Relaxed structures: NbPt3S3Se5

A uniaxial stress strained NbPt3S3Se5 along [0001]. Positive strain is tensile. The atoms and the rest of the lattice relaxed, so that the only stress is the imposed one.

NbPt3S3Se5 (P3m1), relaxed in r2SCAN+D3(BJ):
{"group": "P3m1", "cell": {"a": 3.598, "c": 22.181}, "sites": [["Nb", "1a", 0, 0, 0.2517], ["Pt", "1a", 0, 0, 0.5041], ["Pt", "1a", 0, 0, 0.7429], ["Pt", "1a", 0, 0, 0.9995], ["S", "1b", "1/3", "2/3", 0.0545], ["S", "1c", "2/3", "1/3", 0.449], ["S", "1c", "2/3", "1/3", 0.6879], ["Se", "1b", "1/3", "2/3", 0.3236], ["Se", "1b", "1/3", "2/3", 0.5647], ["Se", "1b", "1/3", "2/3", 0.8039], ["Se", "1c", "2/3", "1/3", 0.1797], ["Se", "1c", "2/3", "1/3", 0.9386]]}

NbPt3S3Se5 (P3m1), +0.75% uniaxial strain along [0001], relaxed in r2SCAN+D3(BJ):
{"group": "P3m1", "cell": {"a": 3.595, "c": 22.342}, "sites": [["Nb", "1a", 0, 0, 0.2518], ["Pt", "1a", 0, 0, 0.5037], ["Pt", "1a", 0, 0, 0.7427], ["Pt", "1a", 0, 0, 0.9999], ["S", "1b", "1/3", "2/3", 0.0547], ["S", "1c", "2/3", "1/3", 0.4489], ["S", "1c", "2/3", "1/3", 0.688], ["Se", "1b", "1/3", "2/3", 0.3232], ["Se", "1b", "1/3", "2/3", 0.564], ["Se", "1b", "1/3", "2/3", 0.8034], ["Se", "1c", "2/3", "1/3", 0.1802], ["Se", "1c", "2/3", "1/3", 0.9394]]}

NbPt3S3Se5 (P3m1), +0.75% uniaxial strain along [0001], relaxed in rVV10:
{"group": "P3m1", "cell": {"a": 3.671, "c": 22.136}, "sites": [["Nb", "1a", 0, 0, 0.2517], ["Pt", "1a", 0, 0, 0.5052], ["Pt", "1a", 0, 0, 0.7432], ["Pt", "1a", 0, 0, 0.998], ["S", "1b", "1/3", "2/3", 0.0543], ["S", "1c", "2/3", "1/3", 0.4489], ["S", "1c", "2/3", "1/3", 0.687], ["Se", "1b", "1/3", "2/3", 0.3248], ["Se", "1b", "1/3", "2/3", 0.5672], ["Se", "1b", "1/3", "2/3", 0.8057], ["Se", "1c", "2/3", "1/3", 0.1785], ["Se", "1c", "2/3", "1/3", 0.9357]]}

NbPt3S3Se5 (P3m1), +1.5% uniaxial strain along [0001], relaxed in r2SCAN+D3(BJ):
{"group": "P3m1", "cell": {"a": 3.593, "c": 22.508}, "sites": [["Nb", "1a", 0, 0, 0.2518], ["Pt", "1a", 0, 0, 0.0004], ["Pt", "1a", 0, 0, 0.5032], ["Pt", "1a", 0, 0, 0.7427], ["S", "1b", "1/3", "2/3", 0.0548], ["S", "1c", "2/3", "1/3", 0.4487], ["S", "1c", "2/3", "1/3", 0.6883], ["Se", "1b", "1/3", "2/3", 0.3228], ["Se", "1b", "1/3", "2/3", 0.5633], ["Se", "1b", "1/3", "2/3", 0.8031], ["Se", "1c", "2/3", "1/3", 0.1807], ["Se", "1c", "2/3", "1/3", 0.9401]]}

NbPt3S3Se5 (P3m1), +1.5% uniaxial strain along [0001], relaxed in rVV10:
{"group": "P3m1", "cell": {"a": 3.667, "c": 22.301}, "sites": [["Nb", "1a", 0, 0, 0.2516], ["Pt", "1a", 0, 0, 0.5049], ["Pt", "1a", 0, 0, 0.743], ["Pt", "1a", 0, 0, 0.9985], ["S", "1b", "1/3", "2/3", 0.0545], ["S", "1c", "2/3", "1/3", 0.4489], ["S", "1c", "2/3", "1/3", 0.6871], ["Se", "1b", "1/3", "2/3", 0.3243], ["Se", "1b", "1/3", "2/3", 0.5667], ["Se", "1b", "1/3", "2/3", 0.8052], ["Se", "1c", "2/3", "1/3", 0.1789], ["Se", "1c", "2/3", "1/3", 0.9365]]}

NbPt3S3Se5 (P3m1), +2.25% uniaxial strain along [0001], relaxed in r2SCAN+D3(BJ):
{"group": "P3m1", "cell": {"a": 3.59, "c": 22.675}, "sites": [["Nb", "1a", 0, 0, 0.2517], ["Pt", "1a", 0, 0, 0.0007], ["Pt", "1a", 0, 0, 0.5028], ["Pt", "1a", 0, 0, 0.7429], ["S", "1b", "1/3", "2/3", 0.0549], ["S", "1c", "2/3", "1/3", 0.4486], ["S", "1c", "2/3", "1/3", 0.6888], ["Se", "1b", "1/3", "2/3", 0.3223], ["Se", "1b", "1/3", "2/3", 0.5625], ["Se", "1b", "1/3", "2/3", 0.8029], ["Se", "1c", "2/3", "1/3", 0.181], ["Se", "1c", "2/3", "1/3", 0.9408]]}

NbPt3S3Se5 (P3m1), +2.25% uniaxial strain along [0001], relaxed in rVV10:
{"group": "P3m1", "cell": {"a": 3.664, "c": 22.465}, "sites": [["Nb", "1a", 0, 0, 0.2518], ["Pt", "1a", 0, 0, 0.5044], ["Pt", "1a", 0, 0, 0.7429], ["Pt", "1a", 0, 0, 0.9989], ["S", "1b", "1/3", "2/3", 0.0546], ["S", "1c", "2/3", "1/3", 0.4487], ["S", "1c", "2/3", "1/3", 0.6872], ["Se", "1b", "1/3", "2/3", 0.324], ["Se", "1b", "1/3", "2/3", 0.5659], ["Se", "1b", "1/3", "2/3", 0.8048], ["Se", "1c", "2/3", "1/3", 0.1794], ["Se", "1c", "2/3", "1/3", 0.9372]]}

NbPt3S3Se5 (P3m1), +2.25% uniaxial strain along [0001], other dimensions held, relaxed in r2SCAN+D3(BJ):
{"group": "P3m1", "cell": {"a": 3.598, "c": 22.675}, "sites": [["Nb", "1a", 0, 0, 0.2517], ["Pt", "1a", 0, 0, 0.0006], ["Pt", "1a", 0, 0, 0.5029], ["Pt", "1a", 0, 0, 0.7429], ["S", "1b", "1/3", "2/3", 0.0546], ["S", "1c", "2/3", "1/3", 0.449], ["S", "1c", "2/3", "1/3", 0.6889], ["Se", "1b", "1/3", "2/3", 0.3222], ["Se", "1b", "1/3", "2/3", 0.5625], ["Se", "1b", "1/3", "2/3", 0.8027], ["Se", "1c", "2/3", "1/3", 0.1811], ["Se", "1c", "2/3", "1/3", 0.9409]]}

NbPt3S3Se5 (P3m1), +2.25% uniaxial strain along [0001], other dimensions held, relaxed in rVV10:
{"group": "P3m1", "cell": {"a": 3.675, "c": 22.465}, "sites": [["Nb", "1a", 0, 0, 0.2517], ["Pt", "1a", 0, 0, 0.5048], ["Pt", "1a", 0, 0, 0.743], ["Pt", "1a", 0, 0, 0.9986], ["S", "1b", "1/3", "2/3", 0.054], ["S", "1c", "2/3", "1/3", 0.4492], ["S", "1c", "2/3", "1/3", 0.6875], ["Se", "1b", "1/3", "2/3", 0.3238], ["Se", "1b", "1/3", "2/3", 0.566], ["Se", "1b", "1/3", "2/3", 0.8046], ["Se", "1c", "2/3", "1/3", 0.1795], ["Se", "1c", "2/3", "1/3", 0.9372]]}
